Relaxed structures: WP

In WP, every W atom was replaced by Nb or Ta. Each began in the structure of WP, and the atoms and the lattice relaxed within its symmetry.

NbP (P-6m2), held on the lattice of WP, relaxed in PBEsol (VASP):
{"group": "P-6m2", "cell": {"a": 3.214, "c": 3.192}, "sites": [["Nb", "1f", "2/3", "1/3", 0.5], ["P", "1a", 0, 0, 0]]}

NbP (P-6m2), held on the lattice of WP, relaxed in PBE (GPAW):
{"group": "P-6m2", "cell": {"a": 3.248, "c": 3.214}, "sites": [["Nb", "1f", "2/3", "1/3", 0.5], ["P", "1a", 0, 0, 0]]}
